Monoclinic CuPbVF7 from first principles

The starting structure is that of BaCuFeF7 (C2), with Fe replaced by V, and Ba replaced by Pb.

VASP relaxed the atoms and the lattice in PBE+U, with PBE PAW potentials (F, V_pv, Cu, Pb_d), a 520 eV cutoff, Gaussian smearing of 0.05 eV, U = 3.25 eV on V d and 3×3×5 k-points along the computed cell's own vectors. r2SCAN was run once at that geometry, with no U, from the same starting spins. The spins are collinear and spin–orbit coupling is left out, so no moment has an orbital part. An atom's moment is the part within a sphere round it, so the atoms' moments needn't add up to the cell's. In a test, such moments on V to Ni lay typically 0.2 to 0.4 μB from measured ordered moments. In a test, a search of spin orders like the one below ended with antiparallel spins for three in four known antiferromagnets, and with parallel ones for seven in eight ferromagnets.

Computing times, on virtual CPUs of a shared server
Method | k-points | Work | Runs | Total CPU time
PBE+U (VASP) | 3×3×5 | 1 cell of 20 atoms, relaxed | 6 | 29 h
r2SCAN (VASP) | 3×3×5 | 1 cell of 20 atoms, fixed geometry | 1 | 3.4 h
A total includes any relaxation, mostly from another method's geometry, and further runs for band edges, spin states, other properties or references, whose cells and meshes can differ.

The PBE+U formation energy is against the pure elements, each relaxed by the same method but with no U on V. It includes the fitted corrections of Wang et al. (2021) that the Materials Project uses: −0.462 eV for each F and −1.700 eV for each V. In a test on known compounds, such values lay typically 0.05 eV per atom from measured enthalpies, and over 0.18 in one case of ten. It doesn't show whether the crystal is stable against other compounds.

Net spin moment of the 20-atom cell: PBE+U gives 6.00 μB, r2SCAN gives 5.78 μB
Formation energy: PBE+U gives −2.624 eV/atom
Volume: PBE+U gives 13.94 Å³ per atom

In PBE+U the state given has parallel spins, and a gap at the computed k-points. Its spins started with sizes of 3 μB on V and 1 μB on Cu. The crystal was first relaxed from a start with parallel spins, and two other patterns of signs were then tried at that geometry. The first state is the one given. The nearest other had antiparallel spins that cancel, and lay 98 meV per atom of Cu or V above it. An order that wasn't tried may lie lower. The relaxation kept the symmetry of the atoms and their starting spins. Any distortions of under 0.02 Å were then averaged out.

The crystal is monoclinic (C2). Its 20-atom cell in JSON:
{"lattice_angstrom": [[5.4338, -5.1018, 0.0154], [5.4338, 5.1018, 0.0154], [-2.7437, 0.0, 5.0218]], "species": ["F", "F", "F", "F", "F", "F", "F", "F", "F", "F", "F", "F", "F", "F", "V", "V", "Cu", "Cu", "Pb", "Pb"], "fractional": [[0.6693, 0.5859, 0.2686], [0.4141, 0.3307, 0.7314], [0.34, 0.4255, 0.2289], [0.5745, 0.66, 0.7711], [0.0408, 0.4749, 0.4501], [0.5251, 0.9592, 0.5499], [0.9669, 0.505, 0.9682], [0.495, 0.0331, 0.0318], [0.8274, 0.9152, 0.2489], [0.0848, 0.1726, 0.7511], [0.1778, 0.0975, 0.2324], [0.9025, 0.8222, 0.7676], [0.1886, 0.8114, 0.5], [0.8039, 0.1961, 0.0], [0.0736, 0.3007, 0.1105], [0.6993, 0.9264, 0.8895], [0.9262, 0.7079, 0.3745], [0.2921, 0.0738, 0.6255], [0.6464, 0.3536, 0.5], [0.3518, 0.6482, 0.0]]}

Spin moments in μB, in the same order of atoms:
PBE+U: 0.06 0.06 0.01 0.01 0.05 0.05 0.00 0.00 0.06 0.06 0.00 0.00 0.14 0.01 1.91 1.91 0.73 0.73 0.00 0.00
r2SCAN: 0.05 0.05 0.01 0.01 0.04 0.04 0.00 0.00 0.04 0.04 0.00 0.00 0.11 0.03 1.83 1.83 0.75 0.75 0.00 0.00